Relaxed structures: MgIr2In

Films of MgIr2In with (110) faces were cut to different thicknesses. Each has the bulk's composition, and bare surfaces. The in-plane lattice was held at the bulk's, and all atoms relaxed.

The (110) surface of MgIr2In (Fm-3m), 4.5 Å film, relaxed in r2SCAN:
8
Lattice="4.465 0 0 0 6.3145 0 0 0 15.2253" pbc="T T F"
In 2.233 0 6.018
Mg 2.233 3.157 6.023
Ir 0 1.38 6.994
Ir 0 4.935 6.994
Ir 2.233 1.778 8.231
Ir 2.233 4.537 8.231
Mg 0 0 9.202
In 0 3.157 9.208

The (110) surface of MgIr2In (Fm-3m), 4.5 Å film, relaxed in PBEsol:
8
Lattice="4.4499 0 0 0 6.2931 0 0 0 15.2253" pbc="T T F"
In 2.225 0 6.016
Mg 2.225 3.147 6.002
Ir 0 1.367 7.004
Ir 0 4.926 7.004
Ir 2.225 1.78 8.222
Ir 2.225 4.514 8.222
Mg 0 0 9.223
In 0 3.147 9.21

The (110) surface of MgIr2In (Fm-3m), 6.7 Å film, relaxed in r2SCAN:
12
Lattice="4.465 0 0 0 6.3145 0 0 0 17.4506" pbc="T T F"
In 2.233 0 6.27
Mg 2.233 3.157 6.443
Ir 0 1.488 6.65
Ir 0 4.826 6.65
Mg 0 0 8.725
Ir 2.233 1.537 8.725
In 0 3.157 8.725
Ir 2.233 4.777 8.725
Ir 0 1.488 10.8
Ir 0 4.826 10.8
Mg 2.233 3.157 11.008
In 2.233 0 11.18

The (110) surface of MgIr2In (Fm-3m), 6.7 Å film, relaxed in PBEsol:
12
Lattice="4.4499 0 0 0 6.2931 0 0 0 17.4506" pbc="T T F"
In 2.225 0 6.285
Mg 2.225 3.147 6.418
Ir 0 1.483 6.658
Ir 0 4.811 6.658
Mg 0 0 8.725
Ir 2.225 1.537 8.725
In 0 3.147 8.725
Ir 2.225 4.756 8.725
Ir 0 1.483 10.793
Ir 0 4.811 10.793
Mg 2.225 3.147 11.032
In 2.225 0 11.166

The (110) surface of MgIr2In (Fm-3m), 8.9 Å film, relaxed in r2SCAN:
16
Lattice="4.465 0 0 0 6.3145 0 0 0 19.6759" pbc="T T F"
In 2.233 0 6.203
Mg 2.233 3.157 6.345
Ir 0 1.47 6.702
Ir 0 4.845 6.702
Ir 2.233 1.555 8.631
Ir 2.233 4.759 8.631
In 0 3.157 8.792
Mg 0 0 8.866
Mg 2.233 3.157 10.81
In 2.233 0 10.884
Ir 0 1.602 11.045
Ir 0 4.712 11.045
Ir 2.233 1.687 12.974
Ir 2.233 4.627 12.974
Mg 0 0 13.331
In 0 3.157 13.473

The (110) surface of MgIr2In (Fm-3m), 8.9 Å film, relaxed in PBEsol:
16
Lattice="4.4499 0 0 0 6.2931 0 0 0 19.6759" pbc="T T F"
In 2.225 0 6.159
Mg 2.225 3.147 6.292
Ir 0 1.446 6.747
Ir 0 4.847 6.747
Ir 2.225 1.549 8.572
Ir 2.225 4.744 8.572
In 0 3.147 8.831
Mg 0 0 8.92
In 2.225 0 10.845
Mg 2.225 3.147 10.755
Ir 0 1.598 11.104
Ir 0 4.695 11.104
Ir 2.225 1.7 12.928
Ir 2.225 4.593 12.928
Mg 0 0 13.384
In 0 3.147 13.517

The (110) surface of MgIr2In (Fm-3m), 11.1 Å film, relaxed in r2SCAN:
20
Lattice="4.465 0 0 0 6.3145 0 0 0 21.9011" pbc="T T F"
In 2.233 0 6.262
Mg 2.233 3.157 6.389
Ir 0 1.475 6.65
Ir 0 4.839 6.65
Ir 2.233 1.564 8.693
In 0 3.157 8.727
Ir 2.233 4.751 8.693
Mg 0 0 8.797
In 2.233 0 10.951
Ir 0 1.598 10.951
Mg 2.233 3.157 10.951
Ir 0 4.716 10.951
Mg 0 0 13.104
Ir 2.233 1.564 13.208
In 0 3.157 13.174
Ir 2.233 4.751 13.208
Ir 0 1.475 15.251
Ir 0 4.839 15.251
Mg 2.233 3.157 15.513
In 2.233 0 15.639

The (110) surface of MgIr2In (Fm-3m), 11.1 Å film, relaxed in PBEsol:
20
Lattice="4.4499 0 0 0 6.2931 0 0 0 21.9011" pbc="T T F"
In 2.225 0 6.276
Mg 2.225 3.147 6.371
Ir 0 1.462 6.673
Ir 0 4.831 6.673
Ir 2.225 1.559 8.692
In 0 3.147 8.734
Ir 2.225 4.734 8.692
Mg 0 0 8.818
In 2.225 0 10.951
Ir 0 1.599 10.951
Mg 2.225 3.147 10.951
Ir 0 4.695 10.951
Mg 0 0 13.083
Ir 2.225 1.559 13.209
In 0 3.147 13.168
Ir 2.225 4.734 13.209
Ir 0 1.462 15.228
Ir 0 4.831 15.228
Mg 2.225 3.147 15.53
In 2.225 0 15.625
